Relaxed structures: HfZr7N8

The amount of Sn in HfZr7N8 was varied, by putting it in place of one Zr atom (site 3 of 3) in cells of 32 and 16 atoms. In each cell the atoms and the lattice relaxed.

Sn substituting for Zr (site 3 of 3) in HfZr7N8 (I4/mmm), 7.14% Sn, relaxed in PBE (VASP):
{"group": "Cmmm", "cell": {"a": 6.519, "b": 18.44, "c": 6.533}, "sites": [["Hf", "2a", 0, 0, 0], ["Hf", "2c", 0, 0.5, 0.5], ["N", "4i", 0, 0.1223, 0], ["N", "4i", 0, 0.372, 0], ["N", "4j", 0, 0.1243, 0.5], ["N", "4j", 0, 0.3768, 0.5], ["N", "8m", 0.25, 0.25, 0.2488], ["N", "8o", 0.2455, 0, 0.2558], ["Sn", "2b", 0, 0.5, 0], ["Zr", "2d", 0, 0, 0.5], ["Zr", "4i", 0, 0.2469, 0], ["Zr", "4j", 0, 0.2496, 0.5], ["Zr", "16r", 0.2467, 0.1265, 0.2529]]}

Sn substituting for Zr (site 3 of 3) in HfZr7N8 (I4/mmm), 14.3% Sn, relaxed in PBE (VASP):
{"group": "I4/mmm", "cell": {"a": 4.619, "c": 18.6}, "sites": [["Hf", "2a", 0, 0, 0], ["N", "4c", 0, 0.5, 0], ["N", "4d", 0, 0.5, 0.25], ["N", "4e", 0, 0, 0.1216], ["N", "4e", 0, 0, 0.3714], ["Sn", "2b", 0, 0, 0.5], ["Zr", "4e", 0, 0, 0.2464], ["Zr", "8g", 0, 0.5, 0.129]]}
